Relaxed structures: MnGa4

In MnGa4, every Ga atom was replaced by Al or Zn. Each began in the structure of MnGa4, and the atoms and the lattice relaxed within its symmetry.

MnAl4 (Im-3m), spin-polarized, relaxed in PBEsol (Quantum ESPRESSO):
{"group": "Im-3m", "cell": {"a": 5.573}, "sites": [["Al", "8c", 0.25, 0.25, 0.25], ["Mn", "2a", 0, 0, 0]]}

MnAl4 (Im-3m), held on the lattice of MnGa4, spin-polarized, relaxed in PBEsol (Quantum ESPRESSO):
{"group": "Im-3m", "cell": {"a": 5.512}, "sites": [["Al", "8c", 0.25, 0.25, 0.25], ["Mn", "2a", 0, 0, 0]]}
